Crystal record: KSnS3 (P-1)

The starting structure is a calculated one, made by putting other elements into a structure from the Materials Project or the Crystallography Open Database and relaxing it with the learned potential PET-OMat.

How was it computed?
Our DFT code relaxed the cell in r2SCAN, with our DFT code's soft PAW datasets, plane waves to 500 eV, Gaussian smearing of 0.02 eV. That geometry also served for the hybrid HSE06 (VASP). A copy was also relaxed with PBEsol (our DFT code).

Computing times, on virtual CPUs of a shared Intel Xeon server
Method | k-points | One run
r2SCAN (our DFT code) | 5×5×4 | 2.3 min on 1 CPU
PBEsol (our DFT code) | 5×5×4 | 90 s on 1 CPU
r2SCAN+D3(BJ)-ATM (our DFT code) | 5×5×4 | 1.7 min on 1 CPU
RS-DDH (our DFT code) | 3×3×2 | 1.8 min on 1 CPU
HSE06 (VASP) | 3×3×2 | not given
One run is the wall time to compute the 10-atom cell from scratch, at fixed geometry with those k-points, plus any analysis of its bands, orbitals and charges, which differs between methods. One run of RS-DDH (our DFT code) leaves out the run for its permittivity.

The formation energy's elemental references include the S8 molecule.

Where are the atoms?
data_KSnS3
_symmetry_space_group_name_H-M 'P-1'
_symmetry_Int_Tables_number 2
_cell_length_a 6.64
_cell_length_b 6.702
_cell_length_c 7.774
_cell_angle_alpha 65.25
_cell_angle_beta 65.04
_cell_angle_gamma 70.57
loop_
_atom_site_label
_atom_site_fract_x
_atom_site_fract_y
_atom_site_fract_z
S1 0.4362 0.6154 0.3851
S2 0.0156 0.3031 0.2298
S3 0.6225 0.2044 0.0594
K1 0.1078 0.1906 0.6506
Sn1 0.7007 0.5214 0.0759

What does the calculation predict?
Property | Method and value
Band gap (eV) | r2SCAN gives 1.78, HSE06 gives 2.48, PBEsol gives 1.35
Formation energy (eV/atom) | r2SCAN gives −0.830, PBEsol gives −0.708
Volume per atom (Å³) | r2SCAN gives 27.97, PBEsol gives 27.21
Mean static permittivity | PBEsol gives 11.0

In r2SCAN the gap is indirect; the valence edge is mainly S p; the conduction edge is mainly S p and Sn s. SOGGA11 in the program VASP has no result, as it relaxes the parent to another structure. The hybrid HSE06 in our DFT code has no result, as its relaxation didn't settle in 14 steps.

What is known of its stability?
At 0 K, r2SCAN finds no imaginary vibration at the zone centre.